Relaxed structures: Mg3Rh3In

In Mg3Rh3In, every Rh atom was replaced by Cu or Pd. Each began in the structure of Mg3Rh3In, and the atoms and the lattice relaxed within its symmetry.

Mg3Rh3In (R-3m), relaxed in LDA (GPAW):
{"group": "R-3m", "cell": {"a": 8.683, "c": 5.299}, "sites": [["In", "3b", 0, 0, 0.5], ["Mg", "9d", 0, 0.5, 0.5], ["Rh", "9e", 0, 0.5, 0]]}

Mg3Rh3In (R-3m), relaxed in r2SCAN+SOC (our DFT code):
{"group": "R-3m", "cell": {"a": 8.805, "c": 5.363}, "sites": [["In", "3b", 0, 0, 0.5], ["Mg", "9d", 0, 0.5, 0.5], ["Rh", "9e", 0, 0.5, 0]]}

Mg3Cu3In (R-3m), relaxed in PBEsol (our DFT code):
{"group": "R-3m", "cell": {"a": 8.78, "c": 5.431}, "sites": [["Cu", "9e", 0, 0.5, 0], ["In", "3b", 0, 0, 0.5], ["Mg", "9d", 0, 0.5, 0.5]]}

Mg3Cu3In (R-3m), relaxed in LDA (GPAW):
{"group": "R-3m", "cell": {"a": 8.649, "c": 5.351}, "sites": [["Cu", "9e", 0, 0.5, 0], ["In", "3b", 0, 0, 0.5], ["Mg", "9d", 0, 0.5, 0.5]]}

Mg3Cu3In (R-3m), relaxed in r2SCAN+SOC (our DFT code):
{"group": "R-3m", "cell": {"a": 8.814, "c": 5.449}, "sites": [["Cu", "9e", 0, 0.5, 0], ["In", "3b", 0, 0, 0.5], ["Mg", "9d", 0, 0.5, 0.5]]}

Mg3Pd3In (R-3m), relaxed in LDA (GPAW):
{"group": "R-3m", "cell": {"a": 8.808, "c": 5.395}, "sites": [["In", "3b", 0, 0, 0.5], ["Mg", "9d", 0, 0.5, 0.5], ["Pd", "9e", 0, 0.5, 0]]}

Mg3Pd3In (R-3m), relaxed in r2SCAN+SOC (our DFT code):
{"group": "R-3m", "cell": {"a": 8.963, "c": 5.476}, "sites": [["In", "3b", 0, 0, 0.5], ["Mg", "9d", 0, 0.5, 0.5], ["Pd", "9e", 0, 0.5, 0]]}

Mg3Cu3In (R-3m), held on the lattice of Mg3Rh3In, relaxed in r2SCAN (our DFT code):
{"group": "R-3m", "cell": {"a": 8.805, "c": 5.362}, "sites": [["Cu", "9e", 0, 0.5, 0], ["In", "3b", 0, 0, 0.5], ["Mg", "9d", 0, 0.5, 0.5]]}

Mg3Cu3In (R-3m), held on the lattice of Mg3Rh3In, relaxed in PBEsol (our DFT code):
{"group": "R-3m", "cell": {"a": 8.769, "c": 5.355}, "sites": [["Cu", "9e", 0, 0.5, 0], ["In", "3b", 0, 0, 0.5], ["Mg", "9d", 0, 0.5, 0.5]]}

Mg3Cu3In (R-3m), held on the lattice of Mg3Rh3In, relaxed in LDA (GPAW):
{"group": "R-3m", "cell": {"a": 8.684, "c": 5.3}, "sites": [["Cu", "9e", 0, 0.5, 0], ["In", "3b", 0, 0, 0.5], ["Mg", "9d", 0, 0.5, 0.5]]}

Mg3Cu3In (R-3m), held on the lattice of Mg3Rh3In, relaxed in r2SCAN+SOC (our DFT code):
{"group": "R-3m", "cell": {"a": 8.805, "c": 5.363}, "sites": [["Cu", "9e", 0, 0.5, 0], ["In", "3b", 0, 0, 0.5], ["Mg", "9d", 0, 0.5, 0.5]]}
